Relaxed structures: InAlP2

In InAlP2, every In atom was replaced by Ga or Sb. Each began in the structure of InAlP2, and the atoms and the lattice relaxed within its symmetry.

InAlP2 (Cm), relaxed in PBEsol (VASP):
{"group": "Cm", "cell": {"a": 13.285, "b": 4.008, "c": 11.338, "beta": 115.24}, "sites": [["Al", "2a", 0.0005, 0, 0.9957], ["Al", "2a", 0.0016, 0, 0.5053], ["Al", "2a", 0.1631, 0.5, 0.8318], ["In", "2a", 0.1654, 0.5, 0.3321], ["In", "2a", 0.3339, 0, 0.1612], ["In", "2a", 0.3353, 0, 0.6731], ["P", "2a", 0.0024, 0.5, 0.1099], ["P", "2a", 0.006, 0.5, 0.6244], ["P", "2a", 0.1572, 0, 0.9457], ["P", "2a", 0.16, 0, 0.4629], ["P", "2a", 0.3314, 0.5, 0.8061], ["P", "2a", 0.3431, 0.5, 0.3018]]}

InAlP2 (Cm), relaxed in r2SCAN+rVV10 (VASP):
{"group": "Cm", "cell": {"a": 13.284, "b": 4.004, "c": 11.345, "beta": 115.25}, "sites": [["Al", "2a", 0.0003, 0, 0.9954], ["Al", "2a", 0.0018, 0, 0.5055], ["Al", "2a", 0.163, 0.5, 0.8317], ["In", "2a", 0.1653, 0.5, 0.332], ["In", "2a", 0.3339, 0, 0.1611], ["In", "2a", 0.3354, 0, 0.6731], ["P", "2a", 0.0026, 0.5, 0.1094], ["P", "2a", 0.0064, 0.5, 0.6244], ["P", "2a", 0.1566, 0, 0.9452], ["P", "2a", 0.1597, 0, 0.4631], ["P", "2a", 0.3313, 0.5, 0.8066], ["P", "2a", 0.3436, 0.5, 0.3025]]}

GaAlP2 (Cm), relaxed in PBEsol (VASP):
{"group": "Cm", "cell": {"a": 12.793, "b": 3.858, "c": 10.906, "beta": 115.23}, "sites": [["Al", "2a", 0.0002, 0, 0.5002], ["Al", "2a", 0.3332, 0, 0.1665], ["Al", "2a", 0.4999, 0.5, 0.9997], ["Ga", "2a", 0.1667, 0.5, 0.8328], ["Ga", "2a", 0.167, 0.5, 0.334], ["Ga", "2a", 0.3331, 0, 0.6667], ["P", "2a", 0.0002, 0.5, 0.8744], ["P", "2a", 0.0002, 0.5, 0.3751], ["P", "2a", 0.1667, 0, 0.209], ["P", "2a", 0.167, 0, 0.7087], ["P", "2a", 0.3328, 0.5, 0.0411], ["P", "2a", 0.3332, 0.5, 0.542]]}

SbAlP2 (Cm), relaxed in PBEsol (VASP):
{"group": "Cm", "cell": {"a": 14.128, "b": 3.908, "c": 10.24, "beta": 99.36}, "sites": [["Al", "2a", 0.0361, 0, 0.5067], ["Al", "2a", 0.1592, 0.5, 0.8417], ["Al", "2a", 0.4693, 0.5, 0.9763], ["P", "2a", 0.043, 0.5, 0.6423], ["P", "2a", 0.1333, 0, 0.959], ["P", "2a", 0.159, 0, 0.3821], ["P", "2a", 0.3307, 0.5, 0.805], ["P", "2a", 0.3733, 0.5, 0.4172], ["P", "2a", 0.4657, 0, 0.1095], ["Sb", "2a", 0.1425, 0.5, 0.2148], ["Sb", "2a", 0.3327, 0, 0.2547], ["Sb", "2a", 0.3554, 0, 0.6406]]}

SbAlP2 (Cm), relaxed in r2SCAN+rVV10 (VASP):
{"group": "Cm", "cell": {"a": 14.14, "b": 3.898, "c": 10.441, "beta": 98.97}, "sites": [["Al", "2a", 0.0358, 0, 0.5071], ["Al", "2a", 0.1579, 0.5, 0.8381], ["Al", "2a", 0.4704, 0.5, 0.9791], ["P", "2a", 0.0435, 0.5, 0.6405], ["P", "2a", 0.1315, 0, 0.9506], ["P", "2a", 0.1549, 0, 0.3795], ["P", "2a", 0.3332, 0.5, 0.8097], ["P", "2a", 0.3758, 0.5, 0.4137], ["P", "2a", 0.4655, 0, 0.1093], ["Sb", "2a", 0.14, 0.5, 0.2173], ["Sb", "2a", 0.3342, 0, 0.256], ["Sb", "2a", 0.3573, 0, 0.6491]]}

GaAlP2 (Cm), held on the lattice of InAlP2, relaxed in PBEsol (VASP):
{"group": "Cm", "cell": {"a": 13.285, "b": 4.008, "c": 11.338, "beta": 115.24}, "sites": [["Al", "2a", 0.0001, 0, 0.0004], ["Al", "2a", 0.1668, 0.5, 0.8335], ["Al", "2a", 0.4998, 0.5, 0.5], ["Ga", "2a", 0.1669, 0.5, 0.3333], ["Ga", "2a", 0.3332, 0, 0.6662], ["Ga", "2a", 0.3333, 0, 0.1668], ["P", "2a", 0, 0.5, 0.6249], ["P", "2a", 0.1667, 0, 0.4582], ["P", "2a", 0.1668, 0, 0.9584], ["P", "2a", 0.3333, 0.5, 0.2916], ["P", "2a", 0.3333, 0.5, 0.7915], ["P", "2a", 0.4999, 0, 0.1251]]}
